Relaxed structures: Bi3NbO7

Biaxial strain was applied to Bi3NbO7 in the (010) plane. Positive strain is tensile. Indices refer to the conventional cell of the ordered crystal (C2221). The atoms and the rest of the lattice relaxed, so that the only stress is the imposed one.

Bi3NbO7 (C2221), relaxed in r2SCAN (VASP):
{"group": "C222_1", "cell": {"a": 7.885, "b": 10.915, "c": 7.614}, "sites": [["Bi", "4a", 0.0484, 0, 0.5], ["Bi", "8c", 0.2378, 0.2572, 0.2587], ["Nb", "4a", 0.0066, 0.5, 0.5], ["O", "4b", 0, 0.1353, 0.75], ["O", "4b", 0, 0.1378, 0.25], ["O", "4b", 0, 0.4457, 0.25], ["O", "8c", 0.1605, 0.3703, 0.5533], ["O", "8c", 0.2036, 0.3847, 0.9624]]}

Bi3NbO7 (C2221), +0.8% biaxial strain in the (010) plane, relaxed in r2SCAN (VASP):
{"group": "C222_1", "cell": {"a": 7.948, "b": 10.838, "c": 7.675}, "sites": [["Bi", "4a", 0.0499, 0, 0.5], ["Bi", "8c", 0.2381, 0.2572, 0.258], ["Nb", "4a", 0.0065, 0.5, 0.5], ["O", "4b", 0, 0.1353, 0.75], ["O", "4b", 0, 0.1384, 0.25], ["O", "4b", 0, 0.4469, 0.25], ["O", "8c", 0.1594, 0.3696, 0.5518], ["O", "8c", 0.2035, 0.3844, 0.9613]]}

Bi3NbO7 (C2221), +0.8% biaxial strain in the (010) plane, relaxed in PBEsol (VASP):
{"group": "C222_1", "cell": {"a": 7.917, "b": 10.775, "c": 7.645}, "sites": [["Bi", "4a", 0.0497, 0, 0.5], ["Bi", "8c", 0.2368, 0.2598, 0.2582], ["Nb", "4a", 0.0063, 0.5, 0.5], ["O", "4b", 0, 0.1348, 0.75], ["O", "4b", 0, 0.1383, 0.25], ["O", "4b", 0, 0.4455, 0.25], ["O", "8c", 0.1604, 0.3694, 0.5522], ["O", "8c", 0.2026, 0.3836, 0.9637]]}

Bi3NbO7 (C2221), +1.6% biaxial strain in the (010) plane, relaxed in r2SCAN (VASP):
{"group": "C222_1", "cell": {"a": 8.011, "b": 10.763, "c": 7.736}, "sites": [["Bi", "4a", 0.0515, 0, 0.5], ["Bi", "8c", 0.2384, 0.2573, 0.2574], ["Nb", "4a", 0.0063, 0.5, 0.5], ["O", "4b", 0, 0.1353, 0.75], ["O", "4b", 0, 0.139, 0.25], ["O", "4b", 0, 0.448, 0.25], ["O", "8c", 0.1582, 0.3688, 0.5505], ["O", "8c", 0.2034, 0.3842, 0.9602]]}

Bi3NbO7 (C2221), +1.6% biaxial strain in the (010) plane, relaxed in PBEsol (VASP):
{"group": "C222_1", "cell": {"a": 7.98, "b": 10.698, "c": 7.706}, "sites": [["Bi", "4a", 0.0513, 0, 0.5], ["Bi", "8c", 0.2371, 0.2599, 0.2577], ["Nb", "4a", 0.0061, 0.5, 0.5], ["O", "4b", 0, 0.1348, 0.75], ["O", "4b", 0, 0.139, 0.25], ["O", "4b", 0, 0.4466, 0.25], ["O", "8c", 0.1591, 0.3686, 0.551], ["O", "8c", 0.2025, 0.3834, 0.9628]]}

Bi3NbO7 (C2221), +2.4% biaxial strain in the (010) plane, relaxed in r2SCAN (VASP):
{"group": "C222_1", "cell": {"a": 8.074, "b": 10.687, "c": 7.797}, "sites": [["Bi", "4a", 0.053, 0, 0.5], ["Bi", "8c", 0.2386, 0.2573, 0.257], ["Nb", "4a", 0.0062, 0.5, 0.5], ["O", "4b", 0, 0.1353, 0.75], ["O", "4b", 0, 0.1397, 0.25], ["O", "4b", 0, 0.449, 0.25], ["O", "8c", 0.1569, 0.3681, 0.5491], ["O", "8c", 0.2034, 0.3841, 0.9589]]}

Bi3NbO7 (C2221), +2.4% biaxial strain in the (010) plane, relaxed in PBEsol (VASP):
{"group": "C222_1", "cell": {"a": 8.043, "b": 10.624, "c": 7.766}, "sites": [["Bi", "4a", 0.0529, 0, 0.5], ["Bi", "8c", 0.2374, 0.2599, 0.2572], ["Nb", "4a", 0.006, 0.5, 0.5], ["O", "4b", 0, 0.1347, 0.75], ["O", "4b", 0, 0.1396, 0.25], ["O", "4b", 0, 0.4478, 0.25], ["O", "8c", 0.1579, 0.3678, 0.5496], ["O", "8c", 0.2024, 0.3832, 0.9615]]}

Bi3NbO7 (C2221), +2.4% biaxial strain in the (010) plane, other dimensions held, relaxed in r2SCAN (VASP):
{"group": "C222_1", "cell": {"a": 8.074, "b": 10.915, "c": 7.797}, "sites": [["Bi", "4a", 0.0547, 0, 0.5], ["Bi", "8c", 0.2401, 0.2538, 0.2569], ["Nb", "4a", 0.0071, 0.5, 0.5], ["O", "4b", 0, 0.1349, 0.75], ["O", "4b", 0, 0.1396, 0.25], ["O", "4b", 0, 0.4506, 0.25], ["O", "8c", 0.1563, 0.3693, 0.5495], ["O", "8c", 0.2033, 0.3854, 0.9588]]}

Bi3NbO7 (C2221), +2.4% biaxial strain in the (010) plane, other dimensions held, relaxed in PBEsol (VASP):
{"group": "C222_1", "cell": {"a": 8.043, "b": 10.85, "c": 7.766}, "sites": [["Bi", "4a", 0.0545, 0, 0.5], ["Bi", "8c", 0.2388, 0.2566, 0.2573], ["Nb", "4a", 0.0067, 0.5, 0.5], ["O", "4b", 0, 0.1342, 0.75], ["O", "4b", 0, 0.1397, 0.25], ["O", "4b", 0, 0.4494, 0.25], ["O", "8c", 0.1569, 0.3689, 0.5499], ["O", "8c", 0.2025, 0.3844, 0.9617]]}
